Relaxed structures: NiSi2

Hydrostatic pressure was applied to NiSi2. The atoms and the lattice relaxed at each pressure.

NiSi2 (Fm-3m), at 2 GPa, relaxed in PBEsol (our DFT code):
{"group": "Fm-3m", "cell": {"a": 5.367}, "sites": [["Ni", "4a", 0, 0, 0], ["Si", "8c", 0.25, 0.25, 0.25]]}

NiSi2 (Fm-3m), at 2 GPa, relaxed in LDA (VASP):
{"group": "Fm-3m", "cell": {"a": 5.34}, "sites": [["Ni", "4a", 0, 0, 0], ["Si", "8c", 0.25, 0.25, 0.25]]}

NiSi2 (Fm-3m), at 2 GPa, relaxed in r2SCAN (our DFT code):
{"group": "Fm-3m", "cell": {"a": 5.362}, "sites": [["Ni", "4a", 0, 0, 0], ["Si", "8c", 0.25, 0.25, 0.25]]}

NiSi2 (Fm-3m), at 2 GPa, relaxed in PBE (CP2K):
{"group": "Fm-3m", "cell": {"a": 5.423}, "sites": [["Ni", "4a", 0, 0, 0], ["Si", "8c", 0.25, 0.25, 0.25]]}

NiSi2 (Fm-3m), at 4 GPa, relaxed in PBEsol (our DFT code):
{"group": "Fm-3m", "cell": {"a": 5.346}, "sites": [["Ni", "4a", 0, 0, 0], ["Si", "8c", 0.25, 0.25, 0.25]]}

NiSi2 (Fm-3m), at 4 GPa, relaxed in LDA (VASP):
{"group": "Fm-3m", "cell": {"a": 5.32}, "sites": [["Ni", "4a", 0, 0, 0], ["Si", "8c", 0.25, 0.25, 0.25]]}

NiSi2 (Fm-3m), at 6 GPa, relaxed in PBEsol (our DFT code):
{"group": "Fm-3m", "cell": {"a": 5.327}, "sites": [["Ni", "4a", 0, 0, 0], ["Si", "8c", 0.25, 0.25, 0.25]]}

NiSi2 (Fm-3m), at 6 GPa, relaxed in LDA (VASP):
{"group": "Fm-3m", "cell": {"a": 5.301}, "sites": [["Ni", "4a", 0, 0, 0], ["Si", "8c", 0.25, 0.25, 0.25]]}

NiSi2 (Fm-3m), at 6 GPa, relaxed in r2SCAN (our DFT code):
{"group": "Fm-3m", "cell": {"a": 5.323}, "sites": [["Ni", "4a", 0, 0, 0], ["Si", "8c", 0.25, 0.25, 0.25]]}

NiSi2 (Fm-3m), at 6 GPa, relaxed in PBE (CP2K):
{"group": "Fm-3m", "cell": {"a": 5.378}, "sites": [["Ni", "4a", 0, 0, 0], ["Si", "8c", 0.25, 0.25, 0.25]]}

NiSi2 (Fm-3m), at 8 GPa, relaxed in PBEsol (our DFT code):
{"group": "Fm-3m", "cell": {"a": 5.308}, "sites": [["Ni", "4a", 0, 0, 0], ["Si", "8c", 0.25, 0.25, 0.25]]}

NiSi2 (Fm-3m), at 8 GPa, relaxed in LDA (VASP):
{"group": "Fm-3m", "cell": {"a": 5.283}, "sites": [["Ni", "4a", 0, 0, 0], ["Si", "8c", 0.25, 0.25, 0.25]]}
